Relaxed structures: SbAs3O4F4

In SbAs3O4F4, every As atom was replaced by P or Bi. Each began in the structure of SbAs3O4F4, and the atoms and the lattice relaxed within its symmetry.

SbAs3O4F4 (P1), relaxed in vdW-DF3-opt1 (Quantum ESPRESSO):
12
Lattice="-3.7373 4.3701 0.3222 -4.0099 -4.334 0.3556 3.6473 0.0034 5.3672" pbc="T T T"
O -2.583 0.818 1.215
O -2.739 -3.482 1.33
O -4.305 -1.294 1.422
O -4.226 2.97 1.379
As -2.826 2.278 2.303
As -2.922 -2.062 2.415
F -0.182 1.435 3.107
F -3.992 1.336 3.395
F 0.769 -0.842 4.607
F -2.921 -0.841 4.942
Sb -0.612 -4.16 5.546
As -0.404 0.115 5.671

SbAs3O4F4 (P1), relaxed in LDA (CP2K):
12
Lattice="-3.584 4.2544 0.2848 -3.849 -4.2244 0.3413 3.5277 -0.0098 5.2929" pbc="T T T"
O -2.431 0.769 1.185
O -4.086 2.841 1.296
O -2.599 -3.426 1.352
O -4.15 -1.291 1.364
As -2.677 2.237 2.235
As -2.761 -1.987 2.381
F -0.18 1.427 3.092
F -3.837 1.283 3.299
F 0.749 -0.842 4.499
F -2.699 -0.832 4.828
Sb -0.602 -4.041 5.453
As -0.405 0.114 5.573

SbP3O4F4 (P1), relaxed in rVV10 (our DFT code):
12
Lattice="-3.0512 3.5432 0.1231 -5.9694 -5.7476 -0.1116 4.6793 1.2127 4.9916" pbc="T T T"
O -4.993 -2.445 0.474
O -3.707 2.061 1.017
O -5.044 -4.871 1.062
O -3.816 -0.432 1.369
P -2.778 0.857 1.477
P -4.315 -3.555 1.56
F 0.665 2.632 2.934
F -2.894 0.966 3.104
F -2.948 -1.854 4.05
F 1.401 -0.02 4.083
Sb -1.518 -4.412 4.555
P 0.046 0.27 4.978

SbP3O4F4 (P1), relaxed in vdW-DF3-opt1 (Quantum ESPRESSO):
12
Lattice="-2.986 3.4888 0.1049 -5.8357 -5.6526 -0.1323 4.6 1.1842 5.017" pbc="T T T"
P -4.553 -0.914 0.016
O -4.867 -2.434 0.452
O -3.654 2.003 0.962
O -4.927 -4.829 1.058
O -3.699 -0.455 1.381
P -2.693 0.846 1.445
P -4.2 -3.516 1.551
F 0.64 2.59 2.918
F -2.773 0.991 3.057
F -2.855 -1.822 4.048
F 1.374 0.034 4.099
Sb -1.486 -4.33 4.568

SbP3O4F4 (P1), relaxed in HSE06+D3(BJ) (our DFT code):
12
Lattice="-3.0101 3.5037 0.1138 -5.869 -5.6679 -0.0818 4.6061 1.1696 5.0694" pbc="T T T"
P -4.569 -0.945 0.056
O -4.878 -2.43 0.546
O -3.618 2.013 0.983
O -4.987 -4.806 1.113
O -3.715 -0.43 1.363
P -2.714 0.837 1.475
P -4.253 -3.521 1.616
F 0.651 2.57 2.912
F -2.824 0.984 3.045
F -2.92 -1.78 4.194
F 1.304 -0.049 4.189
Sb -1.505 -4.373 4.729

Bi3SbO4F4 (started in Cm), relaxed in vdW-DF3-opt1 (Quantum ESPRESSO):
12
Lattice="-3.6598 3.8261 0.058 -3.7967 -3.6878 0.1382 3.8906 -0.0935 6.0972" pbc="T T T"
O -4.209 -1.228 1.239
O -2.273 0.655 1.17
O -4.139 2.625 1.185
O -6.075 0.726 1.27
Bi -2.265 -1.271 2.518
Bi -2.287 2.489 2.48
F -4.118 0.911 3.238
F -0.383 0.734 3.341
F 1.266 -1.127 5.066
F -2.012 -1.066 5.152
Bi -0.322 0.434 5.939
Sb -0.382 -3.187 6.241

Bi3SbO4F4 (started in Cm), relaxed in HSE06+D3(BJ) (our DFT code):
12
Lattice="-3.6318 3.8187 0.0657 -3.7696 -3.682 0.1298 3.8677 -0.079 6.1264" pbc="T T T"
Sb -4.24 -3.1 0.198
O -4.178 -1.236 1.22
O -2.246 0.654 1.184
O -4.106 2.646 1.228
O -6.038 0.723 1.284
Bi -2.238 -1.308 2.499
Bi -2.281 2.446 2.47
F -4.083 0.977 3.239
F -0.372 0.756 3.369
F 1.199 -1.076 5.09
F -1.928 -1.015 5.17
Bi -0.315 0.384 5.938

Bi3SbO4F4 (started in Cm), relaxed in LDA (CP2K):
12
Lattice="-3.6346 3.7916 0.0673 -3.7704 -3.6539 0.1283 3.863 -0.0768 6.0466" pbc="T T T"
O -4.179 -1.203 1.226
O -2.262 0.661 1.157
O -4.111 2.604 1.181
O -6.028 0.731 1.257
Bi -2.258 -1.241 2.499
Bi -2.262 2.483 2.47
F -4.086 0.872 3.208
F -0.385 0.708 3.279
F -2.036 -1.059 5.146
F 1.295 -1.116 5.057
Bi -0.32 0.481 5.895
Sb -0.38 -3.132 6.149

SbP3O4F4 (P1), held on the lattice of SbAs3O4F4, relaxed in rVV10 (our DFT code):
12
Lattice="-3.8242 4.5471 0.3205 -4.1285 -4.531 0.3519 3.7397 0.0148 5.2757" pbc="T T T"
P -4.048 -0.022 0.447
O -2.809 0.853 1.236
O -3.008 -3.524 1.295
O -4.207 3.005 1.371
O -4.241 -1.285 1.461
P -3.023 2.236 2.172
P -3.118 -2.292 2.318
F -0.151 1.64 2.971
F -4.007 1.51 3.318
F 0.75 -0.733 4.661
F -2.955 -0.868 4.821
Sb 3.511 0.038 5.036

SbP3O4F4 (P1), held on the lattice of SbAs3O4F4, relaxed in vdW-DF3-opt1 (Quantum ESPRESSO):
12
Lattice="-3.7365 4.3714 0.323 -4.0091 -4.3353 0.3559 3.6455 0.0037 5.3645" pbc="T T T"
P -3.945 0.015 0.429
O -2.71 0.856 1.223
O -2.832 -3.369 1.339
O -4.168 2.932 1.421
O -4.159 -1.227 1.457
P -2.957 2.196 2.2
P -3.025 -2.15 2.359
F -0.174 1.52 2.954
F -3.903 1.399 3.306
F 0.754 -0.746 4.767
F -2.895 -0.912 4.987
Sb -0.576 -4.247 5.515

SbP3O4F4 (P1), held on the lattice of SbAs3O4F4, relaxed in r2SCAN+D3(BJ) (our DFT code):
12
Lattice="-3.9335 4.4746 0.5801 -4.2366 -4.4475 0.5947 3.4825 0.0313 4.9646" pbc="T T T"
P -4.191 0.018 0.711
O -3.166 -3.403 1.34
O -3.004 0.887 1.489
O -4.389 -1.226 1.716
O -4.336 3.03 1.658
P -3.296 -2.277 2.449
P -3.191 2.224 2.43
F -0.184 1.481 2.766
F -4.157 1.526 3.531
F 0.325 -0.662 4.662
Sb 3.213 0.02 4.674
F -3.53 -0.915 5.02

SbP3O4F4 (P1), held on the lattice of SbAs3O4F4, relaxed in HSE06+D3(BJ) (our DFT code):
12
Lattice="-3.9659 4.5211 0.4792 -4.2816 -4.503 0.4936 3.6616 0.0312 5.0677" pbc="T T T"
P -4.202 -0.003 0.63
O -3.227 -3.485 1.301
O -3.03 0.849 1.431
O -4.311 3.01 1.52
O -4.383 -1.275 1.595
P -3.194 2.211 2.328
P -3.313 -2.31 2.357
F -0.152 1.579 2.821
F -4.179 1.575 3.44
F 0.492 -0.634 4.663
Sb 3.428 -0.004 4.798
F -3.363 -0.861 4.912

SbP3O4F4 (P1), held on the lattice of SbAs3O4F4, relaxed in LDA (CP2K):
12
Lattice="-3.5868 4.2532 0.2863 -3.8544 -4.2253 0.3426 3.5293 -0.0087 5.2896" pbc="T T T"
P -3.815 0.018 0.375
O -2.554 0.833 1.147
O -2.671 -3.297 1.356
O -4.018 -1.203 1.413
O -4.054 2.848 1.374
P -2.821 2.156 2.137
P -2.883 -2.076 2.351
F -0.184 1.492 2.946
F -3.736 1.323 3.222
F 0.741 -0.773 4.639
F -2.712 -0.946 4.889
Sb -0.544 -4.117 5.417
